Relaxed structures: Fe3Pt

In Fe3Pt, every Fe atom was replaced by Ni or Ru. Each began in the structure of Fe3Pt, and the atoms and the lattice relaxed within its symmetry.

Ru3Pt (Pm-3m), held on the lattice of Fe3Pt, relaxed in PBEsol (GPAW):
{"group": "Pm-3m", "cell": {"a": 3.687}, "sites": [["Pt", "1b", 0.5, 0.5, 0.5], ["Ru", "3d", 0, 0, 0.5]]}
